Computed properties of SbTeSe (C2/m)

SbTeSe was built from BiTeSe (C2/m) by replacing Bi by Sb.

Method
The geometry is from PBEsol (VASP, 450 eV cutoff) under symmetry constraints. Single-point runs followed with the hybrid HSE06 (PySCF) and MVS (VASP). Values from the machine-learned potential PET-MAD-S 1.6 follow a separate relaxation.

Computing times, on virtual CPUs of a shared Intel Xeon server
Method | k-points | One run
PBEsol (VASP) | 6×4×6 | not given
MVS (VASP) | 6×4×6 | not given
r2SCAN (VASP) | 6×4×6 | not given
B1WC (VASP) | 3×2×3 | not given
HSE06 (PySCF) | 3×2×3 | 16 min on 1 CPU
PET-MAD-S 1.6 | n/a | under 1 s on 1 CPU
One run is the wall time to compute the 6-atom cell from scratch, at fixed geometry with those k-points, plus any analysis of its bands, orbitals and charges, which differs between methods.

The cell's proportions changed by 37% as it relaxed. The HSE06 k-mesh misses a band edge, which was reached by a step of 0.31 eV along the PBEsol bands. Spin-orbit coupling is left out of the properties listed below, though the crystal holds Sb and Te. MVS is the meta-GGA “made very simple”, a forerunner of SCAN.

Structure
The crystal is monoclinic (C2/m). Its primitive cell in extended XYZ format, in Å:
6
Lattice="0 4.1843 0 -1.8875 0 5.6051 8.2283 -2.0922 -0.5553" pbc="T T T"
Se 2.209 0 3.791
Se 4.132 2.092 1.259
Te 6.407 0 3.65
Te -0.066 2.092 1.4
Sb 2.147 0 1.188
Sb 4.194 2.092 3.862

Sb has 3 Se at 2.60 to 2.88 and 2 Te at 3.05 Å.

Properties
Property | Method and value
Band gap (eV) | PBEsol gives 0.27, HSE06 gives 0.82, MVS gives 0.81
Formation energy (eV/atom) | PBEsol gives −0.124, PET-MAD-S 1.6 gives −0.194
Volume per atom (Å³) | PBEsol gives 31.43, PET-MAD-S 1.6 gives 33.94
Harmonic-mean electron mass (m_e) | MVS gives 0.247

Stability
At 0 K, PBEsol finds almost no stiffness against one strain.